Relaxed structures: Hf2ZrTiO8

A uniaxial stress strained Hf2ZrTiO8 along [100]. Positive strain is tensile. The atoms and the rest of the lattice relaxed, so that the only stress is the imposed one.

Hf2ZrTiO8 (P-42m), -0.75% uniaxial strain along [100], relaxed in PBEsol (VASP):
{"group": "P222", "cell": {"a": 4.987, "b": 5.035, "c": 5.047}, "sites": [["Hf", "1a", 0, 0, 0], ["Hf", "1e", 0.5, 0.5, 0], ["O", "4u", 0.211, 0.2911, 0.2057], ["O", "4u", 0.284, 0.212, 0.7133], ["Ti", "1f", 0.5, 0, 0.5], ["Zr", "1g", 0, 0.5, 0.5]]}

Hf2ZrTiO8 (P-42m), +0.75% uniaxial strain along [100], relaxed in PBEsol (VASP):
{"group": "P222", "cell": {"a": 5.013, "b": 5.027, "c": 5.062}, "sites": [["Hf", "1a", 0, 0, 0], ["Hf", "1f", 0.5, 0, 0.5], ["O", "4u", 0.2148, 0.2847, 0.7103], ["O", "4u", 0.29, 0.2066, 0.2075], ["Ti", "1g", 0, 0.5, 0.5], ["Zr", "1e", 0.5, 0.5, 0]]}

Hf2ZrTiO8 (P-42m), +1.5% uniaxial strain along [100], relaxed in PBEsol (VASP):
{"group": "P222", "cell": {"a": 5.002, "b": 5.018, "c": 5.1}, "sites": [["Hf", "1a", 0, 0, 0], ["Hf", "1f", 0.5, 0, 0.5], ["O", "4u", 0.2164, 0.2834, 0.7069], ["O", "4u", 0.2892, 0.2073, 0.2054], ["Ti", "1g", 0, 0.5, 0.5], ["Zr", "1e", 0.5, 0.5, 0]]}

Hf2ZrTiO8 (P-42m), +1.5% uniaxial strain along [100], other dimensions held, relaxed in PBEsol (VASP):
{"group": "P222", "cell": {"a": 5.024, "b": 5.036, "c": 5.1}, "sites": [["Hf", "1a", 0, 0, 0], ["Hf", "1f", 0.5, 0, 0.5], ["O", "4u", 0.2155, 0.2842, 0.7076], ["O", "4u", 0.2901, 0.2064, 0.2054], ["Ti", "1g", 0, 0.5, 0.5], ["Zr", "1e", 0.5, 0.5, 0]]}
